Relaxed structures: SrHN

Films of SrHN were cut with (100) or (110) faces. Each has the bulk's composition, and bare surfaces. The in-plane lattice was held at the bulk's, and all atoms relaxed.

SrHN (I4mm), relaxed in optB88-vdW (CP2K):
{"group": "I4mm", "cell": {"a": 3.806, "c": 6.027}, "sites": [["H", "2a", 0, 0, 0.5784], ["N", "2a", 0, 0, 0.4042], ["Sr", "2a", 0, 0, 0.9981]]}

The (100) surface of SrHN (I4mm), 9.4 Å film, relaxed in HSE06 (our DFT code):
15
Lattice="5.9955 0 0 0 3.7803 0 0 0 20.4969" pbc="T T F"
H 5.637 1.89 5.672
Sr 3.046 1.89 6.675
N 5.512 1.89 6.693
Sr 0.117 0 8.239
N 2.646 0 8.298
H 3.664 0 8.435
H 0.52 1.89 10.248
Sr 3.138 1.89 10.248
N 5.486 1.89 10.248
H 3.664 0 12.062
N 2.646 0 12.199
Sr 0.117 0 12.258
Sr 3.046 1.89 13.822
N 5.512 1.89 13.804
H 5.637 1.89 14.825

The (100) surface of SrHN (I4mm), 9.4 Å film, relaxed in PBEsol (our DFT code):
15
Lattice="5.9522 0 0 0 3.7484 0 0 0 20.4969" pbc="T T F"
H 5.547 1.874 5.714
Sr 2.992 1.874 6.687
N 5.442 1.874 6.75
Sr 0.129 0 8.278
N 2.627 0 8.315
H 3.667 0 8.344
H 0.577 1.874 10.248
Sr 3.15 1.874 10.248
N 5.486 1.874 10.248
Sr 0.129 0 12.219
N 2.627 0 12.182
H 3.667 0 12.153
N 5.442 1.874 13.747
Sr 2.992 1.874 13.81
H 5.547 1.874 14.782

The (100) surface of SrHN (I4mm), 9.4 Å film, relaxed in r2SCAN (our DFT code):
15
Lattice="5.9938 0 0 0 3.7855 0 0 0 20.4969" pbc="T T F"
H 5.616 1.893 5.665
Sr 3.032 1.893 6.66
N 5.52 1.893 6.692
Sr 0.117 0 8.247
N 2.646 0 8.3
H 3.668 0 8.425
H 0.536 1.893 10.248
Sr 3.137 1.893 10.248
N 5.497 1.893 10.248
H 3.668 0 12.072
N 2.646 0 12.197
Sr 0.117 0 12.25
Sr 3.032 1.893 13.837
N 5.52 1.893 13.805
H 5.616 1.893 14.832

The (100) surface of SrHN (I4mm), 9.4 Å film, relaxed in optB88-vdW (CP2K):
15
Lattice="6.0264 0 0 0 3.8058 0 0 0 20.4969" pbc="T T F"
H 5.667 1.903 5.629
Sr 3.031 1.903 6.624
N 5.545 1.903 6.67
Sr 0.115 0 8.239
N 2.661 0 8.293
H 3.699 0 8.423
H 0.544 1.903 10.248
Sr 3.146 1.903 10.248
N 5.519 1.903 10.248
H 3.699 0 12.073
N 2.661 0 12.204
Sr 0.115 0 12.258
N 5.545 1.903 13.827
Sr 3.031 1.903 13.873
H 5.667 1.903 14.868

The (110) surface of SrHN (I4mm), 10.6 Å film, relaxed in PBEsol (our DFT code):
12
Lattice="3.9853 0 0 -0.4596 3.9587 0 0 0 20.9517" pbc="T T F"
H 3.778 0.185 5.576
N 3.746 0.213 6.621
Sr 1.737 2.002 6.652
Sr -0.344 3.856 9.072
N 1.477 2.234 9.157
H 2.236 1.558 9.39
H 0.013 3.538 11.562
N 3.7 0.255 11.795
Sr 1.878 1.877 11.88
Sr 3.959 0.023 14.3
N 1.523 2.193 14.331
H 1.555 2.164 15.376

The (110) surface of SrHN (I4mm), 10.6 Å film, relaxed in optB88-vdW (CP2K):
12
Lattice="4.04 0.0056 0 -0.4603 4.0137 0 0 0 20.9517" pbc="T T F"
H 3.849 0.176 5.504
N 3.817 0.204 6.558
Sr 1.739 2.055 6.587
N 1.499 2.268 9.139
Sr -0.352 3.917 9.056
H 2.265 1.586 9.359
H 0.015 3.59 11.593
N 3.749 0.264 11.812
Sr 1.898 1.913 11.895
Sr 3.989 0.051 14.365
N 1.567 2.208 14.393
H 1.598 2.18 15.447
